Relaxed structures: Mg2Zn3CdO6

A uniaxial stress strained Mg2Zn3CdO6 along [010]. Positive strain is tensile. Indices refer to the conventional cell of the ordered crystal (Cm). The atoms and the rest of the lattice relaxed, so that the only stress is the imposed one.

Mg2Zn3CdO6 (Cm), -3% uniaxial strain along [010], relaxed in PBEsol (VASP):
{"group": "Cm", "cell": {"a": 12.164, "b": 3.203, "c": 7.889, "beta": 104.39}, "sites": [["Cd", "2a", 0.4441, 0, 0.8934], ["Mg", "2a", 0.2196, 0.5, 0.949], ["Mg", "2a", 0.2758, 0.5, 0.5493], ["O", "2a", 0.1048, 0.5, 0.0846], ["O", "2a", 0.1581, 0.5, 0.6879], ["O", "2a", 0.261, 0, 0.404], ["O", "2a", 0.3098, 0, 0.0297], ["O", "2a", 0.4277, 0.5, 0.7039], ["O", "2a", 0.4862, 0.5, 0.3486], ["Zn", "2a", 0.06, 0, 0.6048], ["Zn", "2a", 0.1136, 0, 0.2315], ["Zn", "2a", 0.3864, 0, 0.2827]]}

Mg2Zn3CdO6 (Cm), -1.5% uniaxial strain along [010], relaxed in PBEsol (VASP):
{"group": "Cm", "cell": {"a": 12.109, "b": 3.252, "c": 7.85, "beta": 104.52}, "sites": [["Cd", "2a", 0.4441, 0, 0.8922], ["Mg", "2a", 0.2201, 0.5, 0.9495], ["Mg", "2a", 0.2758, 0.5, 0.5482], ["O", "2a", 0.1052, 0.5, 0.0868], ["O", "2a", 0.1572, 0.5, 0.6868], ["O", "2a", 0.2614, 0, 0.4058], ["O", "2a", 0.3087, 0, 0.0286], ["O", "2a", 0.4282, 0.5, 0.7056], ["O", "2a", 0.485, 0.5, 0.3475], ["Zn", "2a", 0.0608, 0, 0.6052], ["Zn", "2a", 0.1135, 0, 0.2304], ["Zn", "2a", 0.3871, 0, 0.283]]}

Mg2Zn3CdO6 (Cm), +1.5% uniaxial strain along [010], relaxed in PBEsol (VASP):
{"group": "Cm", "cell": {"a": 11.988, "b": 3.351, "c": 7.766, "beta": 104.78}, "sites": [["Cd", "2a", 0.444, 0, 0.8894], ["Mg", "2a", 0.2212, 0.5, 0.9505], ["Mg", "2a", 0.2758, 0.5, 0.5458], ["O", "2a", 0.1061, 0.5, 0.0916], ["O", "2a", 0.1553, 0.5, 0.6846], ["O", "2a", 0.2623, 0, 0.4096], ["O", "2a", 0.3064, 0, 0.0262], ["O", "2a", 0.4292, 0.5, 0.7092], ["O", "2a", 0.4827, 0.5, 0.3452], ["Zn", "2a", 0.0625, 0, 0.6058], ["Zn", "2a", 0.1133, 0, 0.2282], ["Zn", "2a", 0.3883, 0, 0.2835]]}

Mg2Zn3CdO6 (Cm), +3% uniaxial strain along [010], relaxed in PBEsol (VASP):
{"group": "Cm", "cell": {"a": 11.923, "b": 3.401, "c": 7.721, "beta": 104.9}, "sites": [["Cd", "2a", 0.444, 0, 0.8879], ["Mg", "2a", 0.2217, 0.5, 0.951], ["Mg", "2a", 0.2758, 0.5, 0.5445], ["O", "2a", 0.1066, 0.5, 0.0942], ["O", "2a", 0.1544, 0.5, 0.6834], ["O", "2a", 0.2628, 0, 0.4116], ["O", "2a", 0.3051, 0, 0.0249], ["O", "2a", 0.4298, 0.5, 0.7112], ["O", "2a", 0.4814, 0.5, 0.344], ["Zn", "2a", 0.0634, 0, 0.6061], ["Zn", "2a", 0.1132, 0, 0.2272], ["Zn", "2a", 0.3889, 0, 0.2837]]}

Mg2Zn3CdO6 (Cm), +3% uniaxial strain along [010], other dimensions held, relaxed in PBEsol (VASP):
{"group": "Cm", "cell": {"a": 12.05, "b": 3.401, "c": 7.808, "beta": 104.64}, "sites": [["Cd", "2a", 0.4449, 0, 0.8887], ["Mg", "2a", 0.2218, 0.5, 0.9509], ["Mg", "2a", 0.2757, 0.5, 0.5453], ["O", "2a", 0.1064, 0.5, 0.0927], ["O", "2a", 0.1542, 0.5, 0.6841], ["O", "2a", 0.2625, 0, 0.41], ["O", "2a", 0.3065, 0, 0.0255], ["O", "2a", 0.4288, 0.5, 0.7106], ["O", "2a", 0.4823, 0.5, 0.3449], ["Zn", "2a", 0.0619, 0, 0.6059], ["Zn", "2a", 0.1136, 0, 0.2281], ["Zn", "2a", 0.3885, 0, 0.2829]]}
